Relaxed structures: Pd6Ag2Cu3

The amount of Pt in Pd6Ag2Cu3 was varied, by putting it in place of one Pd atom (next to 6 Cu and 6 Pd) in cells of 33 and 11 atoms. In each cell the atoms and the lattice relaxed.

Pd6Ag2Cu3 (R-3m), relaxed in PBEsol:
{"group": "R-3m", "cell": {"a": 2.733, "c": 72.079}, "sites": [["Ag", "6c", 0, 0, 0.4519], ["Cu", "3a", 0, 0, 0], ["Cu", "6c", 0, 0, 0.2758], ["Pd", "6c", 0, 0, 0.0861], ["Pd", "6c", 0, 0, 0.1824], ["Pd", "6c", 0, 0, 0.3621]]}

Pd6Ag2Cu3 (R-3m), relaxed in r2SCAN+D3(BJ)-ATM:
{"group": "R-3m", "cell": {"a": 2.751, "c": 72.203}, "sites": [["Ag", "6c", 0, 0, 0.4518], ["Cu", "3a", 0, 0, 0], ["Cu", "6c", 0, 0, 0.276], ["Pd", "6c", 0, 0, 0.0858], ["Pd", "6c", 0, 0, 0.1825], ["Pd", "6c", 0, 0, 0.362]]}

Pt substituting for Pd (next to 6 Cu and 6 Pd) in Pd6Ag2Cu3 (R-3m), 5.56% Pt, relaxed in r2SCAN:
33
Lattice="-4.1375 2.3874 -0.0028 4.1387 2.3895 0.0055 -1.4039 -0.8106 -24.1609" pbc="T T T"
Pt -1.402 0.782 -22.084
Pd 1.356 0.783 -22.081
Pd -0.022 3.171 -22.081
Cu -0.033 -0.006 -20
Cu -1.4 2.363 -20
Cu 1.369 2.382 -19.997
Pd -2.78 1.581 -17.94
Pd -0.018 1.582 -17.937
Pd -1.399 3.967 -17.938
Ag -1.396 0.786 -15.575
Ag 1.363 0.787 -15.571
Ag -0.016 3.175 -15.571
Pd -0.014 -0.008 -13.227
Pd -1.393 2.38 -13.227
Pd 1.366 2.381 -13.224
Pd -2.769 1.586 -10.931
Pd -0.01 1.586 -10.929
Pd 2.749 1.587 -10.926
Ag -1.387 0.791 -8.584
Ag 1.372 0.792 -8.581
Ag -0.007 3.18 -8.581
Pd -0.004 -0.002 -6.218
Pd -1.383 2.386 -6.218
Pd 1.376 2.386 -6.216
Cu -2.761 1.59 -4.159
Cu -0.002 1.591 -4.155
Cu 2.757 1.592 -4.153
Pd -1.382 0.794 -2.081
Pd -2.758 3.182 -2.081
Pd 0 3.186 -2.079
Cu 0 0.013 -0.005
Cu -1.368 2.382 -0.005
Cu 1.369 2.382 -0.003

Pt substituting for Pd (next to 6 Cu and 6 Pd) in Pd6Ag2Cu3 (R-3m), 5.56% Pt, relaxed in PBEsol:
33
Lattice="-4.0987 2.3651 -0.0023 4.0998 2.367 0.0047 -1.3872 -0.8009 -24.0405" pbc="T T T"
Pt -1.386 0.777 -21.966
Pd 1.347 0.778 -21.964
Pd -0.019 3.144 -21.964
Cu -0.026 -0.005 -19.884
Cu -1.384 2.346 -19.884
Cu 1.357 2.361 -19.882
Pd -2.75 1.568 -17.825
Pd -0.015 1.569 -17.823
Pd -1.382 3.932 -17.823
Ag -1.379 0.781 -15.484
Ag 1.353 0.781 -15.481
Ag -0.012 3.147 -15.481
Pd -0.012 -0.007 -13.155
Pd -1.377 2.359 -13.155
Pd 1.356 2.36 -13.152
Pd -2.742 1.572 -10.883
Pd -0.009 1.572 -10.881
Pd 2.724 1.573 -10.878
Ag -1.374 0.784 -8.554
Ag 1.359 0.785 -8.552
Ag -0.007 3.151 -8.552
Pd -0.004 -0.002 -6.212
Pd -1.37 2.363 -6.212
Pd 1.363 2.364 -6.21
Cu -2.735 1.575 -4.154
Cu -0.002 1.576 -4.151
Cu 2.731 1.577 -4.149
Pd -1.369 0.787 -2.079
Pd -2.732 3.153 -2.079
Pd 0 3.155 -2.077
Cu 0 0.01 -0.006
Cu -1.357 2.361 -0.006
Cu 1.359 2.362 -0.004

Pt substituting for Pd (next to 6 Cu and 6 Pd) in Pd6Ag2Cu3 (R-3m), 5.56% Pt, relaxed in r2SCAN+D3(BJ)-ATM:
33
Lattice="-4.1251 2.3802 -0.0024 4.1263 2.3823 0.0049 -1.397 -0.8065 -24.0924" pbc="T T T"
Pt -1.395 0.782 -22.02
Pd 1.355 0.782 -22.017
Pd -0.02 3.163 -22.017
Cu -0.029 -0.005 -19.94
Cu -1.394 2.358 -19.94
Cu 1.366 2.376 -19.938
Pd -2.769 1.577 -17.885
Pd -0.016 1.578 -17.882
Pd -1.392 3.956 -17.882
Ag -1.39 0.785 -15.528
Ag 1.361 0.786 -15.525
Ag -0.014 3.167 -15.525
Pd -0.012 -0.007 -13.189
Pd -1.387 2.374 -13.189
Pd 1.364 2.375 -13.186
Pd -2.759 1.582 -10.901
Pd -0.009 1.582 -10.898
Pd 2.742 1.583 -10.896
Ag -1.382 0.789 -8.562
Ag 1.368 0.79 -8.56
Ag -0.006 3.171 -8.56
Pd -0.004 -0.002 -6.205
Pd -1.378 2.379 -6.205
Pd 1.372 2.379 -6.203
Cu -2.752 1.585 -4.149
Cu -0.002 1.586 -4.146
Cu 2.748 1.587 -4.145
Pd -1.378 0.792 -2.077
Pd -2.749 3.173 -2.077
Pd 0 3.176 -2.075
Cu 0 0.012 -0.006
Cu -1.365 2.375 -0.006
Cu 1.366 2.376 -0.004

Pt substituting for Pd (next to 6 Cu and 6 Pd) in Pd6Ag2Cu3 (R-3m), 16.7% Pt, relaxed in r2SCAN:
11
Lattice="1.3796 2.3895 0 -1.3796 2.3895 0 0 -1.593 24.1881" pbc="T T T"
Pt 0 1.593 2.078
Cu 0 3.186 4.178
Pd 0 0 6.238
Ag 0 1.593 8.604
Pd 0 3.186 10.95
Pd 0 0 13.247
Ag 0 1.593 15.593
Pd 0 3.186 17.959
Cu 0 0 20.021
Pd 0 1.593 22.095
Cu 0 3.186 24.166

Pt substituting for Pd (next to 6 Cu and 6 Pd) in Pd6Ag2Cu3 (R-3m), 16.7% Pt, relaxed in PBEsol:
11
Lattice="1.3669 2.3675 0 -1.3669 2.3675 0 0 -1.5783 24.0657" pbc="T T T"
Pt 0 1.578 2.075
Cu 0 3.157 4.174
Pd 0 0 6.233
Ag 0 1.578 8.574
Pd 0 3.157 10.902
Pd 0 0 13.174
Ag 0 1.578 15.501
Pd 0 3.157 17.842
Cu 0 0 19.903
Pd 0 1.578 21.973
Cu 0 3.157 24.043

Pt substituting for Pd (next to 6 Cu and 6 Pd) in Pd6Ag2Cu3 (R-3m), 16.7% Pt, relaxed in r2SCAN+D3(BJ)-ATM:
11
Lattice="1.3756 2.3826 0 -1.3756 2.3826 0 0 -1.5884 24.1183" pbc="T T T"
Pt 0 1.588 2.073
Cu 0 3.177 4.17
Pd 0 0 6.225
Ag 0 1.588 8.582
Pd 0 3.177 10.92
Pd 0 0 13.209
Ag 0 1.588 15.546
Pd 0 3.177 17.902
Cu 0 0 19.96
Pd 0 1.588 22.028
Cu 0 3.177 24.095
